Relaxed structures: Rb3Bi

In Rb3Bi, every Rb atom was replaced by K or Cs. Each began in the structure of Rb3Bi, and the atoms and the lattice relaxed within its symmetry.

Rb3Bi (Fm-3m), unstable to distortion according to a learned potential, relaxed in r2SCAN (VASP):
{"group": "Fm-3m", "cell": {"a": 9.004}, "sites": [["Bi", "4a", 0, 0, 0], ["Rb", "4b", 0, 0, 0.5], ["Rb", "8c", 0.25, 0.25, 0.25]]}

K3Bi (Fm-3m), relaxed in PBEsol (GPAW):
{"group": "Fm-3m", "cell": {"a": 8.512}, "sites": [["Bi", "4a", 0, 0, 0], ["K", "4b", 0, 0, 0.5], ["K", "8c", 0.25, 0.25, 0.25]]}

Cs3Bi (Fm-3m), unstable to distortion according to a learned potential, relaxed in r2SCAN (VASP):
{"group": "Fm-3m", "cell": {"a": 9.375}, "sites": [["Bi", "4a", 0, 0, 0], ["Cs", "4b", 0, 0, 0.5], ["Cs", "8c", 0.25, 0.25, 0.25]]}

K3Bi (Fm-3m), held on the lattice of Rb3Bi, relaxed in r2SCAN (VASP):
{"group": "Fm-3m", "cell": {"a": 9.003}, "sites": [["Bi", "4a", 0, 0, 0], ["K", "4b", 0, 0, 0.5], ["K", "8c", 0.25, 0.25, 0.25]]}

K3Bi (Fm-3m), held on the lattice of Rb3Bi, relaxed in PBEsol (GPAW):
{"group": "Fm-3m", "cell": {"a": 8.908}, "sites": [["Bi", "4a", 0, 0, 0], ["K", "4b", 0, 0, 0.5], ["K", "8c", 0.25, 0.25, 0.25]]}
